Computed properties of PdNiAuAg (Cm)

The starting structure is that of PdAu (R-3m), with half of the Au replaced by Ni and half of the Pd replaced by Ag in one ordered arrangement.

Structure relaxed by PBE in a DFT program. Relaxed separately: the machine-learned potential SevenNet-l3i5.

Computing times, on virtual CPUs of a shared Intel Xeon (Granite Rapids) server
Method | k-points | Work | Runs | Total CPU time
PBE | 5×5×4 to 15×15×9 | 4 cells of 4 to 36 atoms, relaxed | 16 | 19 h
r2SCAN+rVV10 | 6×6×5 or 15×15×9 | 2 cells of 4 to 16 atoms, fixed geometry | 10 | 2.6 h
SevenNet-l3i5 | n/a | 4 cells of 4 to 36 atoms, relaxed, some with phonons and elastic constants | 78 | 1.3 min
This crystal was computed as one of a series. A total includes any relaxation, mostly from another method's geometry, and further runs for band edges, spin states, other properties or references, whose cells and meshes can differ.

Bulk PdNiAuAg was computed with parallel spins. At its relaxed geometry under PBE, the lower of two antiparallel starts ends within 15 meV per magnetic atom, so the true order is left open.

The crystal is monoclinic (Cm). Its primitive cell in POSCAR format:
PdNiAuAg
1.0
4.6887 -1.4164 -0.0921
4.6887 1.4164 -0.0921
-0.9647 0 4.6891
Ni Pd Ag Au
1 1 1 1
Direct
0.4949 0.4949 0.4923
0.7604 0.7604 0.2623
0.2418 0.2418 0.7423
0.0029 0.0029 0.0031

Method | Formation energy (eV/atom) | Bulk modulus (GPa)
PBE | 0.060 | n/a
SevenNet-l3i5 | 0.045 | 141

At 0 K, SevenNet-l3i5 finds no imaginary vibration in a supercell of 32 atoms. In PBE it is unstable against its elements.